Relaxed structures: InGa3P3As

In InGa3P3As, every P atom was replaced by N or Sb. Each began in the structure of InGa3P3As, and the atoms and the lattice relaxed within its symmetry.

InGa3P3As (Cm), relaxed in PBEsol (VASP):
{"group": "Cm", "cell": {"a": 13.139, "b": 3.958, "c": 6.866, "beta": 99.82}, "sites": [["As", "2a", 0.1859, 0, 0.0769], ["Ga", "2a", 0.2527, 0.5, 0.2582], ["Ga", "2a", 0.4973, 0.5, 0.0036], ["Ga", "2a", 0.4989, 0, 0.4945], ["In", "2a", 0.2517, 0, 0.7442], ["P", "2a", 0.1807, 0.5, 0.5447], ["P", "2a", 0.4356, 0.5, 0.3142], ["P", "2a", 0.4472, 0, 0.8136]]}

InGa3P3As (Cm), relaxed in LDA (CP2K):
{"group": "Cm", "cell": {"a": 13.055, "b": 3.931, "c": 6.822, "beta": 99.82}, "sites": [["As", "2a", 0.1859, 0, 0.0767], ["Ga", "2a", 0.2527, 0.5, 0.2577], ["Ga", "2a", 0.4974, 0.5, 0.004], ["Ga", "2a", 0.4988, 0, 0.4949], ["In", "2a", 0.2517, 0, 0.7442], ["P", "2a", 0.1807, 0.5, 0.5444], ["P", "2a", 0.4356, 0.5, 0.3144], ["P", "2a", 0.4472, 0, 0.8139]]}

InGa3N3As (Cm), relaxed in PBEsol (VASP):
{"group": "Cm", "cell": {"a": 11.505, "b": 3.458, "c": 6.056, "beta": 98.79}, "sites": [["As", "2a", 0.1825, 0, 0.0776], ["Ga", "2a", 0.0059, 0.5, 0.4968], ["Ga", "2a", 0.2701, 0.5, 0.2974], ["Ga", "2a", 0.4748, 0.5, 0.9925], ["In", "2a", 0.2528, 0, 0.7141], ["N", "2a", 0.1789, 0.5, 0.5408], ["N", "2a", 0.4417, 0.5, 0.329], ["N", "2a", 0.4433, 0, 0.8019]]}

InGa3N3As (Cm), relaxed in LDA (CP2K):
{"group": "Cm", "cell": {"a": 11.453, "b": 3.441, "c": 6.016, "beta": 98.89}, "sites": [["As", "2a", 0.1825, 0, 0.0777], ["Ga", "2a", 0.0057, 0.5, 0.4968], ["Ga", "2a", 0.2696, 0.5, 0.2963], ["Ga", "2a", 0.4752, 0.5, 0.9932], ["In", "2a", 0.253, 0, 0.7145], ["N", "2a", 0.1788, 0.5, 0.5409], ["N", "2a", 0.4417, 0.5, 0.3284], ["N", "2a", 0.4434, 0, 0.8021]]}

InGa3Sb3As (Cm), relaxed in LDA (CP2K):
{"group": "Cm", "cell": {"a": 14.184, "b": 4.276, "c": 7.427, "beta": 100.12}, "sites": [["As", "2a", 0.1869, 0, 0.0768], ["Ga", "2a", 0.0115, 0, 0.0072], ["Ga", "2a", 0.2452, 0.5, 0.2361], ["Ga", "2a", 0.4947, 0, 0.4944], ["In", "2a", 0.2486, 0, 0.7646], ["Sb", "2a", 0.1814, 0.5, 0.5461], ["Sb", "2a", 0.4336, 0.5, 0.3047], ["Sb", "2a", 0.4481, 0, 0.8201]]}
